Relaxed structures: TiNbAlC

In TiNbAlC, one Nb atom in 8 was replaced by Sc, Hf or Ta. All runs used one cell of 32 atoms, in which the atoms and the lattice relaxed.

Sc substituting for Nb in TiNbAlC (P-3m1), 1 in 8, relaxed in r2SCAN (VASP):
{"group": "P3m1", "cell": {"a": 6.181, "c": 13.89}, "sites": [["Al", "1a", 0, 0, 0.7547], ["Al", "1c", "2/3", "1/3", 0.2476], ["Al", "3d", 0.0015, 0.5007, 0.7545], ["Al", "3d", 0.1718, 0.3436, 0.2436], ["C", "1b", "1/3", "2/3", 0.5011], ["C", "1b", "1/3", "2/3", 0.9989], ["C", "3d", 0.3332, 0.1666, 0.9998], ["C", "3d", 0.3372, 0.1686, 0.5011], ["Nb", "1c", "2/3", "1/3", 0.5929], ["Nb", "3d", 0.1659, 0.3319, 0.5903], ["Nb", "3d", 0.5012, 0.0024, 0.4126], ["Sc", "1a", 0, 0, 0.405], ["Ti", "1a", 0, 0, 0.0827], ["Ti", "1c", "2/3", "1/3", 0.9168], ["Ti", "3d", 0.0002, 0.5001, 0.0811], ["Ti", "3d", 0.1665, 0.3331, 0.9171]]}

Sc substituting for Nb in TiNbAlC (P-3m1), 1 in 8, relaxed in PBEsol (GPAW):
{"group": "P3m1", "cell": {"a": 6.143, "c": 13.81}, "sites": [["Al", "1a", 0, 0, 0.7548], ["Al", "1c", "2/3", "1/3", 0.2474], ["Al", "3d", 0.001, 0.5005, 0.7547], ["Al", "3d", 0.1708, 0.3416, 0.2436], ["C", "1b", "1/3", "2/3", 0.501], ["C", "1b", "1/3", "2/3", 0.999], ["C", "3d", 0.3332, 0.1666, 0.9998], ["C", "3d", 0.3364, 0.1682, 0.5009], ["Nb", "1c", "2/3", "1/3", 0.592], ["Nb", "3d", 0.1661, 0.3321, 0.5898], ["Nb", "3d", 0.501, 0.0021, 0.4129], ["Sc", "1a", 0, 0, 0.4058], ["Ti", "1a", 0, 0, 0.0824], ["Ti", "1c", "2/3", "1/3", 0.9172], ["Ti", "3d", 0.0001, 0.5001, 0.081], ["Ti", "3d", 0.1666, 0.3331, 0.9174]]}

Hf substituting for Nb in TiNbAlC (P-3m1), 1 in 8, relaxed in r2SCAN (VASP):
{"group": "P3m1", "cell": {"a": 6.175, "c": 13.886}, "sites": [["Al", "1a", 0, 0, 0.7544], ["Al", "1c", "2/3", "1/3", 0.2471], ["Al", "3d", 0.0006, 0.5003, 0.7545], ["Al", "3d", 0.1709, 0.3418, 0.244], ["C", "1b", "1/3", "2/3", 0.5008], ["C", "1b", "1/3", "2/3", 0.9992], ["C", "3d", 0.3331, 0.1665, 0.9999], ["C", "3d", 0.3353, 0.1676, 0.5012], ["Hf", "1a", 0, 0, 0.4065], ["Nb", "1c", "2/3", "1/3", 0.5918], ["Nb", "3d", 0.1665, 0.333, 0.5912], ["Nb", "3d", 0.5004, 0.0008, 0.4106], ["Ti", "1a", 0, 0, 0.0829], ["Ti", "1c", "2/3", "1/3", 0.9172], ["Ti", "3d", 0, 0.5, 0.0815], ["Ti", "3d", 0.1665, 0.333, 0.9172]]}

Hf substituting for Nb in TiNbAlC (P-3m1), 1 in 8, relaxed in PBEsol (GPAW):
{"group": "P3m1", "cell": {"a": 6.143, "c": 13.806}, "sites": [["Al", "1a", 0, 0, 0.7546], ["Al", "1c", "2/3", "1/3", 0.2469], ["Al", "3d", 0.0007, 0.5003, 0.7547], ["Al", "3d", 0.1709, 0.3418, 0.2436], ["C", "1b", "1/3", "2/3", 0.5008], ["C", "1b", "1/3", "2/3", 0.9992], ["C", "3d", 0.333, 0.1665, 0.9998], ["C", "3d", 0.3358, 0.1679, 0.5015], ["Hf", "1a", 0, 0, 0.4063], ["Nb", "1c", "2/3", "1/3", 0.5914], ["Nb", "3d", 0.1665, 0.333, 0.5906], ["Nb", "3d", 0.5004, 0.0009, 0.4114], ["Ti", "1a", 0, 0, 0.0826], ["Ti", "1c", "2/3", "1/3", 0.9175], ["Ti", "3d", 0.1665, 0.333, 0.9175], ["Ti", "3d", 0.5, 0, 0.0812]]}

Ta substituting for Nb in TiNbAlC (P-3m1), 1 in 8, relaxed in r2SCAN (VASP):
{"group": "P3m1", "cell": {"a": 6.154, "c": 13.856}, "sites": [["Al", "1a", 0, 0, 0.754], ["Al", "1c", "2/3", "1/3", 0.2461], ["Al", "3d", 0.166, 0.3321, 0.2462], ["Al", "3d", 0.5002, 0.0004, 0.7539], ["C", "1b", "1/3", "2/3", 0.0002], ["C", "1b", "1/3", "2/3", 0.5], ["C", "3d", 0.3321, 0.166, 0.4996], ["C", "3d", 0.3334, 0.1667, 0.0001], ["Nb", "1c", "2/3", "1/3", 0.5902], ["Nb", "3d", 0.0003, 0.5001, 0.4088], ["Nb", "3d", 0.1668, 0.3335, 0.5909], ["Ta", "1a", 0, 0, 0.4098], ["Ti", "1a", 0, 0, 0.0827], ["Ti", "1c", "2/3", "1/3", 0.9175], ["Ti", "3d", 0.1667, 0.3334, 0.9174], ["Ti", "3d", 0.5001, 0.0001, 0.0829]]}

Ta substituting for Nb in TiNbAlC (P-3m1), 1 in 8, relaxed in PBEsol (GPAW):
{"group": "P3m1", "cell": {"a": 6.123, "c": 13.77}, "sites": [["Al", "1a", 0, 0, 0.754], ["Al", "1c", "2/3", "1/3", 0.246], ["Al", "3d", 0.1664, 0.3328, 0.246], ["Al", "3d", 0.5001, 0.0003, 0.754], ["C", "1b", "1/3", "2/3", 0.0001], ["C", "1b", "1/3", "2/3", 0.5], ["C", "3d", 0.3326, 0.1663, 0.4998], ["C", "3d", 0.3334, 0.1667, 0.0001], ["Nb", "1c", "2/3", "1/3", 0.5897], ["Nb", "3d", 0.0002, 0.5001, 0.4097], ["Nb", "3d", 0.1667, 0.3335, 0.5902], ["Ta", "1a", 0, 0, 0.41], ["Ti", "1a", 0, 0, 0.0824], ["Ti", "1c", "2/3", "1/3", 0.9177], ["Ti", "3d", 0.1667, 0.3334, 0.9176], ["Ti", "3d", 0.5, 0.0001, 0.0826]]}
